Tetragonal LuLi2GaS4 from first principles

This crystal was derived from ScAg2GaS4 (I-4) by replacing Sc by Lu, then replacing Ag by Li.

How was it computed?
Our DFT code relaxed the cell in HSE06, with our DFT code's soft PAW datasets, plane waves to 420 eV, Gaussian smearing of 0.02 eV, and energies, forces and stresses corrected to twice the k-points along each axis by r2SCAN's change. That geometry also served for SCAN (VASP). A copy was also relaxed with r2SCAN (our DFT code) and the machine-learned potential PET-OMat-S.

Computing times, on virtual CPUs of a shared AMD EPYC server
Method | k-points | One run
HSE06 (our DFT code) | 4×4×4 | 54 s on 2 CPUs
r2SCAN (our DFT code) | 6×6×6 | 56 s on 1 CPU
SCAN (VASP) | 6×6×6 | not given
MVS (VASP) | 6×6×6 | not given
DD-RSH-CAM (VASP) | 4×4×4 | not given
PET-OMat-S | n/a | under 1 s on 1 CPU
One run is the wall time to compute the 8-atom cell from scratch, at fixed geometry with those k-points, plus any analysis of its bands, orbitals and charges, which differs between methods. One run of DD-RSH-CAM (VASP) leaves out the run for its permittivity. Semilocal runs correct the energies, forces and stresses of HSE06 (our DFT code) for a coarse k-mesh, and a single run's time leaves them out.

The formation energy's elemental references include the S8 molecule.

Where are the atoms?
The crystal is tetragonal, I-4 (No. 82), with a = 5.679 Å, c = 11.103 Å. Its sites are S 8g (0.244, 0.274, 0.3671); Lu 2b (0, 0, 1/2); Ga 2c (0, 1/2, 1/4); Li 2a (0, 0, 0), 2d (1/2, 0, 1/4). Li has 4 S at 2.44 to 2.50 Å; Lu has 4 S at 2.55 Å; Ga has 4 S at 2.29 Å.

What is known of its stability?
At 0 K, HSE06 finds no imaginary vibration at the zone centre.

What does the calculation predict?
Property | Method and value
Band gap (eV) | HSE06 gives 4.21, r2SCAN gives 3.48, SCAN gives 3.43
Formation energy (eV/atom) | HSE06 gives −1.472, r2SCAN gives −1.531, PET-OMat-S gives −1.337
Volume per atom (Å³) | HSE06 gives 22.38, r2SCAN gives 22.26, PET-OMat-S gives 22.65
Bulk modulus (GPa) | PET-OMat-S gives 38
Harmonic-mean electron mass (m_e) | r2SCAN gives 0.671
Harmonic-mean hole mass (m_e) | r2SCAN gives 2.83
Shear modulus (GPa) | PET-OMat-S gives 14
Debye temperature from elasticity (K) | PET-OMat-S gives 234

In HSE06 the gap is indirect.